Relaxed structures: SrCuFeO3

In SrCuFeO3, every Cu atom was replaced by Li or Ag. Each began in the structure of SrCuFeO3, and the atoms and the lattice relaxed within its symmetry.

SrLiFeO3 (P2/m), spin-polarized, relaxed in PBEsol (VASP):
{"group": "P2/m", "cell": {"a": 5.946, "b": 3.427, "c": 7.918, "beta": 108.6}, "sites": [["Fe", "2m", 0.3327, 0, 0.0883], ["Li", "2m", 0.3329, 0, 0.5691], ["O", "1a", 0, 0, 0], ["O", "1c", 0, 0, 0.5], ["O", "2m", 0.3377, 0, 0.3123], ["O", "2m", 0.3437, 0, 0.855], ["Sr", "2n", 0.0033, 0.5, 0.7366]]}
